Relaxed structures: Np3Se4

A uniaxial stress strained Np3Se4 along [001]. Positive strain is tensile. The atoms and the rest of the lattice relaxed, so that the only stress is the imposed one.

Np3Se4 (I-43d), +1.2% uniaxial strain along [001], spin-polarized, relaxed in PBEsol:
{"group": "I-42d", "cell": {"a": 8.523, "c": 8.648}, "sites": [["Np", "4b", 0, 0, 0.5], ["Np", "8d", 0.1232, 0.75, 0.125], ["Se", "16e", 0.0765, 0.6748, 0.4511]]}

Np3Se4 (I-43d), +2.4% uniaxial strain along [001], spin-polarized, relaxed in PBEsol:
{"group": "I-42d", "cell": {"a": 8.502, "c": 8.75}, "sites": [["Np", "4b", 0, 0, 0.5], ["Np", "8d", 0.1218, 0.75, 0.125], ["Se", "16e", 0.0769, 0.6756, 0.4512]]}
